Relaxed structures: WRuIr2

In WRuIr2, every Ir atom was replaced by Al, Cu or Ag. Each began in the structure of WRuIr2, and the atoms and the lattice relaxed within its symmetry.

WRuIr2 (Amm2), relaxed in PBEsol (our DFT code):
{"group": "Amm2", "cell": {"a": 4.361, "b": 5.479, "c": 9.456}, "sites": [["Ir", "2a", 0, 0, 0.499], ["Ir", "2b", 0.5, 0, 0.1672], ["Ir", "4e", 0.5, 0.2492, 0.4152], ["Ru", "4d", 0, 0.2494, 0.2502], ["W", "2a", 0, 0, 0.9996], ["W", "2b", 0.5, 0, 0.6677]]}

WRuIr2 (Amm2), relaxed in rev-vdW-DF2 (VASP):
{"group": "Amm2", "cell": {"a": 4.384, "b": 5.51, "c": 9.511}, "sites": [["Ir", "2a", 0, 0, 0.4993], ["Ir", "2b", 0.5, 0, 0.167], ["Ir", "4e", 0.5, 0.2496, 0.4151], ["Ru", "4d", 0, 0.2497, 0.2502], ["W", "2a", 0, 0, 0.9995], ["W", "2b", 0.5, 0, 0.6679]]}

WRuIr2 (Amm2), relaxed in r2SCAN+SOC (our DFT code):
{"group": "Amm2", "cell": {"a": 4.374, "b": 5.501, "c": 9.494}, "sites": [["Ir", "2a", 0, 0, 0.4992], ["Ir", "2b", 0.5, 0, 0.1668], ["Ir", "4e", 0.5, 0.2496, 0.4154], ["Ru", "4d", 0, 0.2495, 0.2502], ["W", "2a", 0, 0, 0.9995], ["W", "2b", 0.5, 0, 0.6677]]}

WRuIr2 (Amm2), relaxed in HSE06 (our DFT code):
{"group": "Amm2", "cell": {"a": 4.351, "b": 5.476, "c": 9.45}, "sites": [["Ir", "2a", 0, 0, 0.4988], ["Ir", "2b", 0.5, 0, 0.1666], ["Ir", "4e", 0.5, 0.2496, 0.4152], ["Ru", "4d", 0, 0.2489, 0.2506], ["W", "2a", 0, 0, 0.9993], ["W", "2b", 0.5, 0, 0.668]]}

WRuIr2 (Amm2), relaxed in HSE03+SOC (our DFT code):
{"group": "Amm2", "cell": {"a": 4.355, "b": 5.481, "c": 9.46}, "sites": [["Ir", "2a", 0, 0, 0.499], ["Ir", "2b", 0.5, 0, 0.1667], ["Ir", "4e", 0.5, 0.2496, 0.4153], ["Ru", "4d", 0, 0.2491, 0.2504], ["W", "2a", 0, 0, 0.9994], ["W", "2b", 0.5, 0, 0.668]]}

WRuCu2 (Amm2), relaxed in PBEsol (our DFT code):
{"group": "Amm2", "cell": {"a": 4.266, "b": 5.41, "c": 9.011}, "sites": [["Cu", "2a", 0, 0, 0.4983], ["Cu", "2b", 0.5, 0, 0.1559], ["Cu", "4e", 0.5, 0.2307, 0.4247], ["Ru", "4d", 0, 0.2413, 0.2478], ["W", "2a", 0, 0, 0.982], ["W", "2b", 0.5, 0, 0.6831]]}

WRuCu2 (Amm2), relaxed in rev-vdW-DF2 (VASP):
{"group": "Amm2", "cell": {"a": 4.291, "b": 5.448, "c": 9.068}, "sites": [["Cu", "2a", 0, 0, 0.4985], ["Cu", "2b", 0.5, 0, 0.1555], ["Cu", "4e", 0.5, 0.2298, 0.4256], ["Ru", "4d", 0, 0.2413, 0.2476], ["W", "2a", 0, 0, 0.979], ["W", "2b", 0.5, 0, 0.685]]}

WRuCu2 (Amm2), relaxed in r2SCAN+SOC (our DFT code):
{"group": "Amm2", "cell": {"a": 4.284, "b": 5.45, "c": 9.023}, "sites": [["Cu", "2a", 0, 0, 0.4974], ["Cu", "2b", 0.5, 0, 0.1558], ["Cu", "4e", 0.5, 0.2289, 0.4259], ["Ru", "4d", 0, 0.241, 0.2464], ["W", "2a", 0, 0, 0.9802], ["W", "2b", 0.5, 0, 0.6863]]}

WRuCu2 (Amm2), relaxed in HSE06 (our DFT code):
{"group": "Amm2", "cell": {"a": 4.285, "b": 5.476, "c": 9.012}, "sites": [["Cu", "2a", 0, 0, 0.4965], ["Cu", "2b", 0.5, 0, 0.1561], ["Cu", "4e", 0.5, 0.2272, 0.4285], ["Ru", "4d", 0, 0.2411, 0.2444], ["W", "2a", 0, 0, 0.9728], ["W", "2b", 0.5, 0, 0.6932]]}

WRuCu2 (Amm2), relaxed in HSE03+SOC (our DFT code):
{"group": "Amm2", "cell": {"a": 4.286, "b": 5.52, "c": 8.973}, "sites": [["Cu", "2a", 0, 0, 0.4947], ["Cu", "2b", 0.5, 0, 0.1578], ["Cu", "4e", 0.5, 0.2256, 0.4296], ["Ru", "4d", 0, 0.2413, 0.242], ["W", "2a", 0, 0, 0.9726], ["W", "2b", 0.5, 0, 0.6959]]}

WRuAg2 (Amm2), relaxed in PBEsol (our DFT code) (doubtful: two programs disagree under PBEsol):
{"group": "Amm2", "cell": {"a": 4.509, "b": 5.743, "c": 9.582}, "sites": [["Ag", "2a", 0, 0, 0.4994], ["Ag", "2b", 0.5, 0, 0.1629], ["Ag", "4e", 0.5, 0.2368, 0.4275], ["Ru", "4d", 0, 0.2437, 0.7477], ["W", "2a", 0, 0, 0.9613], ["W", "2b", 0.5, 0, 0.6903]]}

WRuAg2 (Amm2), relaxed in rev-vdW-DF2 (VASP):
{"group": "Amm2", "cell": {"a": 4.524, "b": 5.796, "c": 9.758}, "sites": [["Ag", "2a", 0, 0, 0.5041], ["Ag", "2b", 0.5, 0, 0.1622], ["Ag", "4e", 0.5, 0.234, 0.4312], ["Ru", "4d", 0, 0.2495, 0.2482], ["W", "2a", 0, 0, 0.9434], ["W", "2b", 0.5, 0, 0.6959]]}

WRuAg2 (Amm2), relaxed in r2SCAN+SOC (our DFT code):
{"group": "Amm2", "cell": {"a": 4.521, "b": 5.855, "c": 9.767}, "sites": [["Ag", "2a", 0, 0, 0.5028], ["Ag", "2b", 0.5, 0, 0.1635], ["Ag", "4e", 0.5, 0.2317, 0.4354], ["Ru", "4d", 0, 0.2469, 0.245], ["W", "2a", 0, 0, 0.9352], ["W", "2b", 0.5, 0, 0.702]]}

WRuAg2 (Amm2), relaxed in HSE06 (our DFT code):
{"group": "Amm2", "cell": {"a": 4.527, "b": 5.888, "c": 9.797}, "sites": [["Ag", "2a", 0, 0, 0.5012], ["Ag", "2b", 0.5, 0, 0.1671], ["Ag", "4e", 0.5, 0.2313, 0.4402], ["Ru", "4d", 0, 0.2472, 0.2426], ["W", "2a", 0, 0, 0.9231], ["W", "2b", 0.5, 0, 0.7073]]}

WRuAl2 (Amm2), held on the lattice of WRuIr2, relaxed in r2SCAN (our DFT code):
{"group": "Amm2", "cell": {"a": 4.375, "b": 5.5, "c": 9.494}, "sites": [["Al", "2a", 0, 0, 0.4934], ["Al", "2b", 0.5, 0, 0.1713], ["Al", "4e", 0.5, 0.2461, 0.9143], ["Ru", "4d", 0, 0.2475, 0.753], ["W", "2a", 0, 0, 0.003], ["W", "2b", 0.5, 0, 0.6619]]}
